Monoclinic Pb4CdTe5 from first principles

This crystal was built from Pb4ZnTe5 (C2/m; itself made from PbTe by substitution) by replacing Zn by Cd.

Method
HSE06: hybrid DFT (VASP), gave the structure
r2SCAN: meta-GGA DFT (VASP), relaxed for itself
MACE-MPA-0: machine-learned potential, relaxed for itself
PBEsol: plane-wave DFT (VASP), relaxed for itself

Computing times, on virtual CPUs of a shared Intel Xeon server
Method | k-points | One run
HSE06 (VASP) | 3×3×3 | 12 min on 16 CPUs
PBEsol (VASP) | 6×6×6 | 5 min on 2 CPUs
r2SCAN (VASP) | 6×6×6 | 4.5 min on 12 CPUs
MACE-MPA-0 | n/a | under 1 s on 1 CPU
One run is the wall time to compute the 10-atom cell from scratch, at fixed geometry with those k-points, plus any analysis of its bands, orbitals and charges, which differs between methods. Semilocal runs correct the energies, forces and stresses of HSE06 (VASP) for a coarse k-mesh, and a single run's time leaves them out.

Spin-orbit coupling is left out of the properties listed below, though the crystal holds Pb and Te. The HSE06 k-mesh is coarse, which can put its gap about 0.1 eV off.

Structure
Monoclinic, C2/m (No. 12), with a = 15.057 Å, b = 4.543 Å, c = 11.120 Å, β = 119.2°
Cd 2a (0, 0, 0)
Te 4i (0.1970, 0, 0.2885), 4i (0.4098, 0, 0.0934), 2c (0, 0, 1/2)
Pb 4i (0.3975, 0, 0.5994), 4i (0.8017, 0, 0.1957)

Cd has 6 Te at 3.08 to 3.13 Å.

Stability
At 0 K, MACE-MPA-0 finds no imaginary vibration in a supercell of 40 atoms.

Properties
Property | HSE06 | r2SCAN | MACE-MPA-0 | PBEsol
Band gap (eV) | 0.74 | 0.56 | n/a | 0.20
Formation energy (eV/atom) | −0.446 | −0.482 | −0.402 | −0.344
Volume per atom (Å³) | 33.19 | 33.47 | 33.95 | 32.09
Bulk modulus (GPa) | n/a | n/a | 39 | n/a
Harmonic-mean electron mass (m_e) | n/a | 0.148 | n/a | n/a
Harmonic-mean hole mass (m_e) | n/a | 0.17 | n/a | n/a

In HSE06 the gap is indirect; the conduction edge is mainly Pb p and Cd s.